Relaxed structures: NbW2S5Te

Sheets with different numbers of layers were taken from layered NbW2S5Te, stacked as in the bulk. Each sheet stands free in vacuum, and its atoms and in-plane lattice relaxed.

A sheet of NbW2S5Te (Cm), 1 layer, relaxed in r2SCAN+D3(BJ):
9
Lattice="8.6947 0.0016 0 -0.6268 3.2399 0 0 0 16.5758" pbc="T T F"
S 0.708 1.818 6.523
S 3.941 0.763 6.569
S 6.365 2.912 6.686
Nb 1.985 0.384 8.051
W 7.64 1.478 8.139
W 4.482 2.548 8.121
S 3.862 0.747 9.612
S 0.791 1.834 9.628
Te 6.36 2.911 10.061

A sheet of NbW2S5Te (Cm), 1 layer, relaxed in rVV10:
9
Lattice="8.7983 -0.0001 0 -0.6349 3.2819 0 0 0 16.5758" pbc="T T F"
S 3.986 0.771 6.544
S 0.72 1.842 6.5
S 6.439 2.948 6.661
Nb 2.009 0.389 8.05
W 7.732 1.496 8.137
W 4.532 2.579 8.12
S 3.906 0.756 9.635
S 0.803 1.858 9.649
Te 6.436 2.948 10.096

A sheet of NbW2S5Te (Cm), 2 layers, relaxed in r2SCAN+D3(BJ):
18
Lattice="8.6891 0.0015 0 -0.6264 3.238 0 0 0 22.9511" pbc="T T F"
S 0.715 1.818 6.544
S 3.933 0.761 6.588
S 6.36 2.91 6.695
Nb 1.984 0.384 8.084
W 4.478 2.546 8.137
W 7.636 1.477 8.155
S 3.865 0.748 9.635
S 0.788 1.832 9.655
Te 6.354 2.909 10.064
S 0.251 0.049 12.88
S 2.845 2.23 12.915
S 5.893 1.14 13.063
Nb 0.9 1.854 14.404
W 4.005 0.775 14.472
W 6.55 2.947 14.499
S 0.332 0.064 15.987
S 2.766 2.215 15.969
Te 5.888 1.139 16.416

A sheet of NbW2S5Te (Cm), 2 layers, relaxed in rVV10:
18
Lattice="8.8009 0.0001 0 -0.635 3.2823 0 0 0 22.9511" pbc="T T F"
S 3.99 0.772 6.536
S 0.737 1.845 6.494
S 6.448 2.95 6.644
Nb 2.019 0.391 8.055
W 7.746 1.499 8.124
W 4.54 2.581 8.109
S 3.92 0.758 9.633
S 0.81 1.859 9.649
Te 6.444 2.949 10.07
S 0.25 0.048 12.883
S 2.87 2.258 12.913
S 5.959 1.153 13.067
Nb 0.903 1.877 14.431
W 4.043 0.782 14.497
W 6.628 2.985 14.525
S 0.33 0.064 16.035
S 2.791 2.242 16.017
Te 5.954 1.152 16.478
